Relaxed structures: GaAl2P3

A uniaxial stress strained GaAl2P3 along [100]. Positive strain is tensile. Indices refer to the conventional cell of the ordered crystal (Imm2). On the cubic axes of the simpler crystal in which Al and Ga aren't told apart, [100] is of the type <110>. The atoms and the rest of the lattice relaxed, so that the only stress is the imposed one.

GaAl2P3 (Imm2), -2% uniaxial strain along [100], relaxed in r2SCAN (VASP):
{"group": "Imm2", "cell": {"a": 3.789, "b": 11.601, "c": 5.512}, "sites": [["Al", "4d", 0, 0.3334, 0.0014], ["Ga", "2a", 0, 0, 0.0014], ["P", "2b", 0, 0.5, 0.2488], ["P", "4d", 0, 0.1666, 0.2485]]}

GaAl2P3 (Imm2), -2% uniaxial strain along [100], relaxed in PBEsol (VASP):
{"group": "Imm2", "cell": {"a": 3.785, "b": 11.592, "c": 5.51}, "sites": [["Al", "4d", 0, 0.3335, 0.9984], ["Ga", "2a", 0, 0, 0.9986], ["P", "2b", 0, 0.5, 0.7503], ["P", "4d", 0, 0.1662, 0.7521]]}

GaAl2P3 (Imm2), -1% uniaxial strain along [100], relaxed in r2SCAN (VASP):
{"group": "Imm2", "cell": {"a": 3.827, "b": 11.598, "c": 5.488}, "sites": [["Al", "4d", 0, 0.3334, 0.9994], ["Ga", "2a", 0, 0, 0.9993], ["P", "2b", 0, 0.5, 0.7507], ["P", "4d", 0, 0.1666, 0.7506]]}

GaAl2P3 (Imm2), -1% uniaxial strain along [100], relaxed in PBEsol (VASP):
{"group": "Imm2", "cell": {"a": 3.824, "b": 11.588, "c": 5.484}, "sites": [["Al", "4d", 0, 0.3334, 0.0008], ["Ga", "2a", 0, 0, 0.0006], ["P", "2b", 0, 0.5, 0.2504], ["P", "4d", 0, 0.1662, 0.2487]]}

GaAl2P3 (Imm2), +1% uniaxial strain along [100], relaxed in r2SCAN (VASP):
{"group": "Imm2", "cell": {"a": 3.905, "b": 11.594, "c": 5.438}, "sites": [["Al", "4d", 0, 0.3333, 0.9992], ["Ga", "2a", 0, 0, 0.9992], ["P", "2b", 0, 0.5, 0.2504], ["P", "4d", 0, 0.1667, 0.251]]}

GaAl2P3 (Imm2), +1% uniaxial strain along [100], relaxed in PBEsol (VASP):
{"group": "Imm2", "cell": {"a": 3.901, "b": 11.582, "c": 5.432}, "sites": [["Al", "4d", 0, 0.3334, 0.9992], ["Ga", "2a", 0, 0, 0.9991], ["P", "2b", 0, 0.5, 0.2515], ["P", "4d", 0, 0.1663, 0.2505]]}

GaAl2P3 (Imm2), +2% uniaxial strain along [100], relaxed in r2SCAN (VASP):
{"group": "Imm2", "cell": {"a": 3.943, "b": 11.592, "c": 5.412}, "sites": [["Al", "4d", 0, 0.3333, 0.0015], ["Ga", "2a", 0, 0, 0.0013], ["P", "2b", 0, 0.5, 0.7491], ["P", "4d", 0, 0.1667, 0.7482]]}

GaAl2P3 (Imm2), +2% uniaxial strain along [100], relaxed in PBEsol (VASP):
{"group": "Imm2", "cell": {"a": 3.939, "b": 11.58, "c": 5.405}, "sites": [["Al", "4d", 0, 0.3334, 0.9984], ["Ga", "2a", 0, 0, 0.9984], ["P", "2b", 0, 0.5, 0.2521], ["P", "4d", 0, 0.1663, 0.2513]]}

GaAl2P3 (Imm2), +2% uniaxial strain along [100], other dimensions held, relaxed in r2SCAN (VASP):
{"group": "Imm2", "cell": {"a": 3.943, "b": 11.596, "c": 5.463}, "sites": [["Al", "4d", 0, 0.3334, 0.0015], ["Ga", "2a", 0, 0, 0.0012], ["P", "2b", 0, 0.5, 0.7491], ["P", "4d", 0, 0.1667, 0.7484]]}

GaAl2P3 (Imm2), +2% uniaxial strain along [100], other dimensions held, relaxed in PBEsol (VASP):
{"group": "Imm2", "cell": {"a": 3.939, "b": 11.585, "c": 5.459}, "sites": [["Al", "4d", 0, 0.3334, 0.9985], ["Ga", "2a", 0, 0, 0.9986], ["P", "2b", 0, 0.5, 0.2521], ["P", "4d", 0, 0.1664, 0.2512]]}
